Relaxed structures: WCrSi4

Films of WCrSi4 were cut with (010), (100) or (110) faces. Each has the bulk's composition, and bare surfaces. Indices refer to the conventional cell of the ordered crystal (C2/m). On the tetragonal axes of the simpler crystal in which Cr and W aren't told apart, (010) is of the type {100}, (100) is of the type {001} and (110) is of the type {101}. The in-plane lattice was held at the bulk's, and all atoms relaxed.

The (010) surface of WCrSi4 (C2/m), 9.4 Å film, relaxed in PBEsol (doubtful):
36
Lattice="6.2547 0.0003 0 -3.1199 7.6681 0 0 0 20.8539" pbc="T T F"
Si 1.48 1.297 6.539
Si 4.762 1.354 6.5
Si -1.627 6.315 6.5
Si 1.655 6.371 6.539
W 1.567 3.834 6.607
Cr -1.56 3.834 6.709
Si 3.176 2.567 8.042
Si -0.041 5.101 8.042
Cr 0 0 8.143
W 3.127 0 8.059
Si -0.041 2.559 8.062
Si 3.176 5.109 8.062
Si 1.504 1.261 9.637
Si 4.746 1.275 9.626
Si -1.611 6.394 9.626
Si 1.631 6.407 9.637
Cr -1.56 3.834 9.664
W 1.567 3.834 9.663
Cr 0 0 11.19
W 3.127 0 11.191
Si -0.051 2.56 11.228
Si 3.191 2.573 11.217
Si -0.056 5.095 11.217
Si 3.186 5.109 11.228
Cr -1.56 3.834 12.711
Si 1.519 1.267 12.812
Si 4.736 1.275 12.792
W 1.567 3.834 12.795
Si -1.601 6.393 12.792
Si 1.616 6.401 12.812
Cr 0 0 14.145
W 3.127 0 14.246
Si 3.215 2.537 14.315
Si -0.08 5.131 14.315
Si -0.067 2.481 14.354
Si 3.202 5.188 14.354

The (110) surface of WCrSi4 (C2/m), 11.6 Å film, relaxed in PBEsol (doubtful):
24
Lattice="6.2547 0.0003 0 -1.5599 4.1432 0 0 0 23.6779" pbc="T T F"
Si -0.067 3.686 6.591
Si 3.212 3.686 6.62
W 3.134 1.256 7.518
Cr 0.001 1.243 7.602
Si 1.502 2.972 8.405
Si 4.759 2.972 8.439
Si 1.522 0.632 9.397
Si 4.738 0.633 9.4
Cr 0.002 2.391 10.41
W 3.126 2.393 10.401
Si 0.057 0.008 11.353
Si 3.059 0.001 11.36
Si 1.503 1.804 12.325
Si 4.755 1.811 12.317
Cr -0.002 3.564 13.268
W 3.129 3.562 13.277
Si 0.038 1.18 14.281
Si 3.077 1.179 14.278
Si 1.496 2.984 15.239
Si 4.753 2.984 15.273
Cr 1.559 0.569 16.076
W 4.681 0.557 16.159
Si 0.067 2.269 17.086
Si 3.043 2.269 17.058
